WVMo2O8 (Pmmm)

WVMo2O8 was derived from WV3O8 (Pmmm; itself made from VO2 by substitution) by replacing 66.7% of the V by Nb in an ordered pattern, then replacing Nb by Mo.

How was it computed?
Structure relaxed by PBE in the program VASP. Also run on that structure: r2SCAN (VASP) and PBEsol (Quantum ESPRESSO). Relaxed separately: the machine-learned potential SevenNet-0.

Computing times, on virtual CPUs of a shared server
Method | k-points | One run
PBE (VASP) | 12×5×5 | not given
PBEsol (Quantum ESPRESSO) | 12×5×5 | 6.3 min on 8 CPUs
r2SCAN (VASP) | 12×5×5 | not given
SevenNet-0 | n/a | under 1 s on 1 CPU
One run is the wall time to compute the 12-atom cell from scratch, at fixed geometry with those k-points, plus any analysis of its bands, orbitals and charges, which differs between methods.

A machine-learned potential finds that this structure, once disturbed, distorts and gains at least 9 meV per atom. The density of states is a broadened average over interpolated bands, and can be 20% or more from the value at the Fermi level itself. PBE often misses the gap of magnetic compounds like this one. The spins were started parallel, and another order may lie lower.

What does the calculation predict?
Property | Method and value
Formation energy (eV/atom) | PBE gives −1.990
Spin moment per atom (μB) | PBE gives 0.06, r2SCAN gives 0.23, PBEsol gives 0.00
Volume per atom (Å³) | PBE gives 10.93, SevenNet-0 gives 11.88
Density of states within 0.4 eV of E_F (states/eV per atom) | PBE gives 0.51, r2SCAN gives 0.39, PBEsol gives 0.51

It has no band gap in PBE, and the states at the Fermi level are mainly Mo d and V d.

What is known of its stability?
At 0 K, SevenNet-0 finds it unstable against strain.

Where are the atoms?
The crystal is orthorhombic (Pmmm). Its primitive cell in POSCAR format:
WVMo2O8
1.0
2.7582 0 0
0 6.9227 0
0 0 6.8719
O Mo V W
8 2 1 1
Direct
0 0 0.7143
0 0 0.2857
0.5 0.2809 0.5
0.5 0.7191 0.5
0 0.5 0.2064
0 0.5 0.7936
0.5 0.7836 0
0.5 0.2164 0
0 0 0
0 0.5 0.5
0.5 0.5 0
0.5 0 0.5